Relaxed structures: Zr2Zn3Ga3

One point defect at a time was put into Zr2Zn3Ga3: Zn vacancy (site 1 of 3); Ga vacancy (next to 2 Ga, 6 Zn and 4 Zr). The perfect cell has 32 atoms. Its lattice was held, and the atoms relaxed.

Zr2Zn3Ga3 (Pmmm), relaxed in r2SCAN:
{"group": "Pmmm", "cell": {"a": 3.991, "b": 4.036, "c": 8.161}, "sites": [["Ga", "1d", 0.5, 0, 0.5], ["Ga", "2t", 0.5, 0.5, 0.2408], ["Zn", "1b", 0.5, 0, 0], ["Zn", "1e", 0, 0.5, 0], ["Zn", "1g", 0, 0.5, 0.5], ["Zr", "2q", 0, 0, 0.2544]]}

Zr2Zn3Ga3 (Pmmm), relaxed in PBEsol:
{"group": "Pmmm", "cell": {"a": 3.962, "b": 4.008, "c": 8.105}, "sites": [["Ga", "1d", 0.5, 0, 0.5], ["Ga", "2t", 0.5, 0.5, 0.2406], ["Zn", "1b", 0.5, 0, 0], ["Zn", "1e", 0, 0.5, 0], ["Zn", "1g", 0, 0.5, 0.5], ["Zr", "2q", 0, 0, 0.2542]]}

A neutral Zn vacancy (site 1 of 3) in Zr2Zn3Ga3 (Pmmm), 32-atom cell, relaxed in r2SCAN:
{"group": "Fmmm", "cell": {"a": 8.072, "b": 15.962, "c": 16.322}, "sites": [["Ga", "8c", 0, 0.25, 0.25], ["Ga", "8i", 0, 0, 0.2517], ["Ga", "16j", 0.25, 0.25, 0.1216], ["Ga", "16n", 0.246, 0, 0.1163], ["Zn", "4b", 0, 0, 0.5], ["Zn", "8h", 0, 0.2469, 0], ["Zn", "16k", 0.25, 0.1242, 0.25], ["Zn", "16o", 0.2487, 0.1254, 0], ["Zr", "16m", 0, 0.1237, 0.1277], ["Zr", "16m", 0, 0.1253, 0.3733]]}

A neutral Zn vacancy (site 1 of 3) in Zr2Zn3Ga3 (Pmmm), 32-atom cell, relaxed in PBEsol:
{"group": "Fmmm", "cell": {"a": 8.016, "b": 15.848, "c": 16.209}, "sites": [["Ga", "8c", 0, 0.25, 0.25], ["Ga", "8i", 0, 0, 0.2486], ["Ga", "16j", 0.25, 0.25, 0.1215], ["Ga", "16n", 0.2455, 0, 0.384], ["Zn", "4a", 0, 0, 0], ["Zn", "8h", 0, 0.2473, 0.5], ["Zn", "16k", 0.25, 0.124, 0.25], ["Zn", "16o", 0.2485, 0.1255, 0.5], ["Zr", "16m", 0, 0.124, 0.3724], ["Zr", "16m", 0, 0.1251, 0.1266]]}

A neutral Ga vacancy (next to 2 Ga, 6 Zn and 4 Zr) in Zr2Zn3Ga3 (Pmmm), 32-atom cell, relaxed in r2SCAN:
{"group": "Fmm2", "cell": {"a": 8.072, "b": 15.962, "c": 16.322}, "sites": [["Ga", "4a", 0, 0, 0.4985], ["Ga", "4a", 0, 0, 0.7543], ["Ga", "4a", 0, 0, 0.9924], ["Ga", "8b", 0.25, 0.25, 0.1246], ["Ga", "8c", 0, 0.245, 0.2537], ["Ga", "8c", 0, 0.2495, 0.4951], ["Ga", "8d", 0.239, 0, 0.1282], ["Zn", "8b", 0.25, 0.25, 0.3756], ["Zn", "8c", 0, 0.1206, 0.3723], ["Zn", "8c", 0, 0.123, 0.1276], ["Zn", "8c", 0, 0.1239, 0.6239], ["Zn", "8c", 0, 0.1257, 0.8761], ["Zn", "8d", 0.2412, 0, 0.3726], ["Zr", "16e", 0.2428, 0.1265, 0.748], ["Zr", "16e", 0.2495, 0.1245, 0.0021]]}

A neutral Ga vacancy (next to 2 Ga, 6 Zn and 4 Zr) in Zr2Zn3Ga3 (Pmmm), 32-atom cell, relaxed in PBEsol:
{"group": "Fmm2", "cell": {"a": 8.016, "b": 15.848, "c": 16.209}, "sites": [["Ga", "4a", 0, 0, 0.0012], ["Ga", "4a", 0, 0, 0.5077], ["Ga", "4a", 0, 0, 0.7457], ["Ga", "8b", 0.25, 0.25, 0.3753], ["Ga", "8c", 0, 0.2456, 0.2461], ["Ga", "8c", 0, 0.2494, 0.0049], ["Ga", "8d", 0.2386, 0, 0.3718], ["Zn", "8b", 0.25, 0.25, 0.1245], ["Zn", "8c", 0, 0.1204, 0.1278], ["Zn", "8c", 0, 0.1232, 0.3725], ["Zn", "8c", 0, 0.1238, 0.8759], ["Zn", "8c", 0, 0.1256, 0.6242], ["Zn", "8d", 0.2411, 0, 0.1275], ["Zr", "16e", 0.2435, 0.1264, 0.7519], ["Zr", "16e", 0.2495, 0.1245, 0.498]]}
